Relaxed structures: Ta2Sn3S2Se8

One point defect at a time was put into Ta2Sn3S2Se8: Se vacancy (site 3 of 8); Se vacancy (site 6 of 8). The perfect cell has 45 atoms. Its lattice was held, and the atoms relaxed.

A neutral Se vacancy (site 3 of 8) in Ta2Sn3S2Se8 (P3m1), 45-atom cell, relaxed in r2SCAN+D3(BJ):
44
Lattice="5.4993 3.175 0 5.4993 -3.175 0 0 0 -30.9101" pbc="T T T"
Ta 3.659 -0.03 -30.703
Ta 7.714 0.016 -30.696
Ta 10.628 0.002 -30.71
S 5.545 -1.08 -29.475
S 7.304 2.092 -29.437
S 3.674 1.954 -29.176
Se 3.878 -2.05 -26.41
Se 7.112 -2.056 -26.407
Se 5.5 0.749 -26.415
Ta 3.29 0.156 -24.985
Ta 7.701 0.164 -24.987
Ta 5.507 2.675 -24.982
Se 3.667 2.06 -23.275
Se 7.338 2.057 -23.27
Se 1.826 1.048 -20.26
Se 5.5 1.037 -20.258
Se 9.174 1.048 -20.26
Sn 3.669 -0.014 -18.633
Sn 7.331 -0.014 -18.632
Sn 5.5 3.166 -18.63
Se 5.5 -1.069 -17.006
Se 3.666 2.105 -17.016
Se 7.334 2.105 -17.016
S 3.669 -2.103 -13.936
S 7.336 -2.103 -13.936
S 5.503 1.072 -13.936
Sn 5.503 -3.161 -12.467
Sn 3.669 0.015 -12.466
Sn 7.336 0.015 -12.467
Se 5.503 -1.043 -10.85
Se 9.169 -1.042 -10.85
Se 1.836 -1.042 -10.85
Se 3.671 -2.061 -7.684
Se 7.34 -2.064 -7.685
Se 5.503 1.111 -7.685
Sn 5.503 -3.12 -6.06
Sn 3.672 0.055 -6.055
Sn 7.339 0.055 -6.06
Se 1.831 -0.999 -4.438
Se 5.512 -1 -4.438
Se 9.171 -1.004 -4.435
Se 3.671 -2.008 -1.529
Se 7.316 -2.097 -1.269
Se 5.528 1.074 -1.266

A neutral Se vacancy (site 3 of 8) in Ta2Sn3S2Se8 (P3m1), 45-atom cell, relaxed in rVV10:
44
Lattice="5.6111 3.2396 0 5.6111 -3.2396 0 0 0 -30.6956" pbc="T T T"
Ta 3.728 -0.037 -30.496
Ta 7.874 0.027 -30.477
Ta 10.842 0.011 -30.486
S 5.657 -1.105 -29.265
S 7.453 2.127 -29.215
S 3.745 1.996 -28.954
Se 3.964 -2.076 -26.231
Se 7.25 -2.079 -26.232
Se 5.61 0.768 -26.231
Ta 3.345 0.172 -24.793
Ta 7.865 0.184 -24.793
Ta 5.618 2.74 -24.793
Se 3.738 2.115 -23.063
Se 7.48 2.113 -23.052
Se 3.754 -2.163 -20.159
Se 7.468 -2.164 -20.159
Se 5.611 1.057 -20.158
Sn 3.743 -0.01 -18.484
Sn 7.479 -0.01 -18.485
Sn 5.611 3.234 -18.481
Se 5.612 -1.086 -16.815
Se 3.74 2.152 -16.826
Se 7.483 2.152 -16.826
S 3.744 -2.152 -13.902
S 7.486 -2.152 -13.901
S 5.615 1.088 -13.901
Sn 5.615 -3.231 -12.397
Sn 3.745 0.009 -12.396
Sn 7.486 0.009 -12.396
Se 1.875 -1.07 -10.734
Se 5.616 -1.07 -10.735
Se 9.356 -1.07 -10.734
Se 3.748 -2.116 -7.705
Se 7.491 -2.12 -7.704
Se 5.617 1.119 -7.704
Sn 5.616 -3.196 -6.036
Sn 3.748 0.042 -6.029
Sn 7.492 0.044 -6.035
Se 1.867 -1.03 -4.367
Se 5.629 -1.03 -4.366
Se 9.36 -1.038 -4.362
Se 3.745 -2.052 -1.562
Se 7.472 -2.129 -1.288
Se 5.634 1.107 -1.28

A neutral Se vacancy (site 6 of 8) in Ta2Sn3S2Se8 (P3m1), 45-atom cell, relaxed in r2SCAN+D3(BJ):
44
Lattice="5.4993 3.175 0 5.4993 -3.175 0 0 0 -30.9101" pbc="T T T"
Ta 3.6 0.037 -30.711
Ta 7.267 0.037 -30.712
Ta 10.933 0.037 -30.712
S 5.436 -1.023 -29.347
S 9.102 -1.022 -29.347
S 7.269 2.152 -29.347
Se 1.857 1.043 -26.417
Se 5.523 1.044 -26.416
Se 9.189 1.043 -26.416
Ta 0.025 -0.014 -24.863
Ta 3.693 -0.016 -24.863
Ta 7.357 -0.016 -24.863
Se 5.526 -1.075 -23.31
Se 3.693 2.1 -23.312
Se 7.359 2.1 -23.312
Se 3.792 -2.189 -20.265
Se 1.959 0.985 -20.27
Se 5.624 0.984 -20.265
Sn 3.794 -0.075 -18.638
Sn 7.463 -0.076 -18.639
Sn 5.63 3.099 -18.639
Se 1.968 -1.132 -17.016
Se 5.638 -1.139 -17.019
Se 3.797 2.035 -17.016
S 3.855 -2.14 -14.007
S 5.613 0.905 -14.007
S 2.051 0.932 -13.656
Sn 7.535 0.073 -12.669
Sn 5.536 2.961 -12.669
Sn 3.904 -0.138 -11.888
Se 9.134 -0.745 -10.78
Se 7.045 1.986 -10.78
Se 3.473 -1.986 -7.685
Se 7.136 -2.004 -7.7
Se 5.289 1.159 -7.685
Sn 5.305 -3.059 -6.07
Sn 7.135 0.109 -6.07
Sn 3.471 0.112 -6.046
Se 5.318 -0.954 -4.432
Se 8.974 -0.94 -4.44
Se 7.133 2.222 -4.44
Se 3.599 -2.078 -1.373
Se 7.266 -2.079 -1.373
Se 5.432 1.096 -1.373

A neutral Se vacancy (site 6 of 8) in Ta2Sn3S2Se8 (P3m1), 45-atom cell, relaxed in rVV10:
44
Lattice="5.6111 3.2396 0 5.6111 -3.2396 0 0 0 -30.6956" pbc="T T T"
Ta 5.619 -3.214 -30.506
Ta 3.677 0.036 -30.503
Ta 7.463 -0.021 -30.506
S 5.58 -1.063 -29.143
S 9.339 -1.062 -29.134
S 7.459 2.161 -29.134
Se 5.632 1.067 -26.252
Se 9.373 1.067 -26.252
Se 1.891 1.067 -26.248
Ta 3.765 -0.015 -24.677
Ta 7.504 -0.01 -24.676
Ta 5.63 3.224 -24.676
Se 1.893 -1.093 -23.105
Se 5.634 -1.094 -23.105
Se 3.762 2.145 -23.105
Se 1.954 1.031 -20.153
Se 5.698 1.03 -20.147
Se 9.438 1.028 -20.147
Sn 3.827 -0.051 -18.478
Sn 7.572 -0.053 -18.475
Sn 5.701 3.186 -18.475
Se 1.969 -1.128 -16.811
Se 5.712 -1.139 -16.816
Se 3.831 2.097 -16.811
S 3.869 -2.134 -13.957
S 5.652 0.955 -13.957
S 2.036 0.983 -13.629
Sn 7.624 0.101 -12.611
Sn 5.594 3.064 -12.611
Sn 3.899 -0.093 -11.78
Se 9.247 -0.713 -10.656
Se 7.111 2.066 -10.656
Se 7.345 -2.082 -7.729
Se 3.608 -2.045 -7.707
Se 5.445 1.136 -7.707
Sn 5.481 -3.158 -6.058
Sn 7.345 0.07 -6.058
Sn 3.609 0.075 -6.01
Se 5.501 -1.017 -4.363
Se 9.226 -0.99 -4.377
Se 7.34 2.223 -4.377
Se 3.715 -2.145 -1.391
Se 7.457 -2.147 -1.426
Se 5.584 1.094 -1.391
